Relaxed structures: MoO3

In MoO3, one Mo atom in 8 was replaced by Ag or Cd. All runs used one cell of 32 atoms, in which the atoms and the lattice relaxed.

Ag substituting for Mo in MoO3 (P21/m), 1 in 8, spin-polarized, relaxed in r2SCAN+rVV10:
32
Lattice="0 -7.3644 0 2.1956 -3.6822 7.0045 -7.7624 3.6822 0.0439" pbc="T T T"
O 0.048 -6.536 0.798
O 0.048 -2.669 0.798
O -3.918 -2.743 0.988
O -3.918 0.902 0.988
O -5.756 -0.921 1.185
O -1.85 -0.921 1.248
O -5.667 -4.603 1.255
O -1.927 -4.603 1.344
Ag 0.066 -4.603 1.356
Mo 0.321 -0.921 1.426
Mo -3.564 -0.921 1.524
Mo -3.688 -4.603 1.56
O 0.154 -8.285 3.096
O -3.829 -4.603 3.221
O -3.667 -0.921 3.192
O 0.136 -4.603 3.758
O -1.684 -6.346 3.923
O -1.684 -2.859 3.923
O -5.846 -2.551 3.857
O -5.846 0.71 3.857
Mo -5.864 -6.457 5.534
Mo -5.864 -2.748 5.534
Mo -1.943 -6.436 5.58
Mo -1.943 -2.769 5.58
O -3.681 -6.449 5.694
O -3.681 -2.756 5.694
O -5.534 -4.603 5.76
O 0.197 -6.479 5.881
O 0.197 -2.727 5.881
O -1.684 -8.285 6.093
O -5.527 -0.921 6.091
O -1.671 -4.603 6.158

Ag substituting for Mo in MoO3 (P21/m), 1 in 8, spin-polarized, relaxed in rVV10:
32
Lattice="0 -7.4582 0 2.2174 -3.7291 7.1514 -7.8229 3.7291 0.0397" pbc="T T T"
O 0.05 -6.64 0.768
O 0.05 -2.683 0.768
O -3.946 -2.782 1.03
O -3.946 0.917 1.03
O -5.78 -0.932 1.2
O -5.706 -4.661 1.273
O -1.884 -0.932 1.27
O -1.943 -4.661 1.431
Mo 0.307 -0.932 1.434
Ag 0.093 -4.661 1.5
Mo -3.735 -4.661 1.628
Mo -3.62 -0.932 1.58
O 0.139 -8.39 3.127
O -3.887 -4.661 3.311
O -3.698 -0.932 3.272
O 0.268 -4.661 3.777
O -5.902 -2.604 3.943
O -5.902 0.739 3.943
O -1.68 -6.414 4.001
O -1.68 -2.909 4.001
Mo -5.907 -6.534 5.655
Mo -1.948 -6.516 5.678
Mo -5.907 -2.788 5.655
Mo -1.948 -2.807 5.678
O -3.71 -6.528 5.781
O -3.71 -2.795 5.781
O -5.588 -4.661 5.893
O 0.194 -6.553 6.01
O 0.194 -2.77 6.01
O -1.697 -8.39 6.185
O -5.566 -0.932 6.168
O -1.692 -4.661 6.277

Cd substituting for Mo in MoO3 (P21/m), 1 in 8, spin-polarized, relaxed in r2SCAN+rVV10:
32
Lattice="0 -7.348 0 2.4408 -3.674 6.7431 -8.0813 3.674 -0.1288" pbc="T T T"
O 0.062 -6.499 0.74
O 0.062 -2.686 0.74
O -4.117 -2.71 0.821
O -4.117 0.873 0.821
O -5.915 -4.593 1.027
O -2.247 -4.593 1.045
O -1.889 -0.918 1.078
O -5.869 -0.919 1.314
Mo -3.591 -0.918 1.349
Mo 0.381 -0.919 1.298
Mo -3.942 -4.593 1.411
Cd -0.243 -4.593 1.833
O 0.116 -8.267 2.961
O -3.699 -0.919 3.024
O -3.972 -4.593 3.079
O -5.846 -2.625 3.527
O -5.846 0.788 3.527
O -1.586 -6.156 3.584
O -1.586 -3.029 3.584
O 0.795 -4.593 3.746
Mo -6.048 -6.422 5.238
Mo -1.944 -6.409 5.223
Mo -6.048 -2.763 5.238
Mo -1.944 -2.777 5.223
O -3.655 -6.392 5.29
O -3.655 -2.793 5.29
O -5.674 -4.593 5.505
O -1.655 -8.267 5.621
O 0.322 -6.45 5.576
O 0.322 -2.735 5.576
O -5.593 -0.919 5.68
O -1.626 -4.593 5.859

Cd substituting for Mo in MoO3 (P21/m), 1 in 8, spin-polarized, relaxed in rVV10:
32
Lattice="0 -7.4772 0 2.3172 -3.7386 7.0341 -7.9953 3.7386 -0.0174" pbc="T T T"
O 0.068 -6.635 0.741
O 0.068 -2.711 0.741
O -4.029 -2.785 0.947
O -4.029 0.916 0.947
O -5.725 -0.935 1.069
O -5.842 -4.673 1.155
O -1.893 -0.935 1.19
O -2.119 -4.673 1.295
Mo 0.343 -0.935 1.349
Mo -3.63 -0.935 1.489
Mo -3.861 -4.673 1.575
Cd 0.059 -4.673 1.762
O 0.138 -8.412 3.04
O -3.756 -0.935 3.184
O -3.982 -4.673 3.263
O -5.951 -2.638 3.846
O -5.951 0.768 3.846
O -1.67 -6.368 3.87
O 0.53 -4.673 3.878
O -1.67 -2.978 3.87
Mo -1.997 -6.541 5.535
Mo -1.997 -2.806 5.535
Mo -6.049 -6.539 5.579
O -3.744 -6.536 5.606
Mo -6.049 -2.807 5.579
O -3.744 -2.81 5.606
O -5.698 -4.673 5.821
O 0.216 -6.565 5.892
O 0.216 -2.782 5.892
O -1.718 -8.412 5.974
O -5.661 -0.935 6.022
O -1.723 -4.673 6.171
